Crystal record: NaAg4Cl5 (C2/m)

This crystal was modelled from NaAg4Br5 (C2/m; itself made from AgBr by substitution) by replacing Br by Cl.

How was it computed?
The geometry is from PBE (VASP, 450 eV cutoff) under symmetry constraints. Values from the machine-learned potential PET-MAD-S 1.6 follow a separate relaxation.

Computing times, on virtual CPUs of a shared server
Method | k-points | One run
PBE (VASP) | 6×6×6 | 3.7 min on 2 CPUs
PET-MAD-S 1.6 | n/a | under 1 s on 1 CPU
One run is the wall time to compute the 10-atom cell from scratch, at fixed geometry with those k-points, plus any analysis of its bands, orbitals and charges, which differs between methods.

Where are the atoms?
The crystal is monoclinic (C2/m). Its primitive cell in fractional coordinates:
a, b, c = 4.002, 6.863, 8.876 Å; α, β, γ = 74.88°, 103.03°, 106.95°
Na 0 0.5 0.5
Cl 0.3983 0.1948 0.6018
Cl 0 0 0
Cl 0.6017 0.8052 0.3982
Cl 0.202 0.6003 0.8037
Cl 0.798 0.3997 0.1963
Ag 0.2015 0.1044 0.2985
Ag 0.7985 0.8956 0.7015
Ag 0.4019 0.7018 0.1021
Ag 0.5981 0.2982 0.8979

Na has 6 Cl at 2.84 Å; Ag has 6 Cl at 2.78 to 2.81 Å.

What does the calculation predict?
Band gap (eV): PBE gives 1.36
Formation energy (eV/atom): PBE gives −0.721, PET-MAD-S 1.6 gives −0.936
Volume per atom (Å³): PBE gives 22.21, PET-MAD-S 1.6 gives 21.64
Bulk modulus (GPa): PET-MAD-S 1.6 gives 42
Harmonic-mean electron mass (m_e): PBE gives 0.303

In PBE the gap is indirect; the valence edge is mainly Ag d and Cl p; the conduction edge is mainly Ag s and Cl s. The tight-binding model GFN1-xTB disagrees on the harmonic-mean electron mass, giving 2.764 m_e.

What is known of its stability?
At 0 K, PET-MAD-S 1.6 finds no imaginary vibration in a supercell of 40 atoms.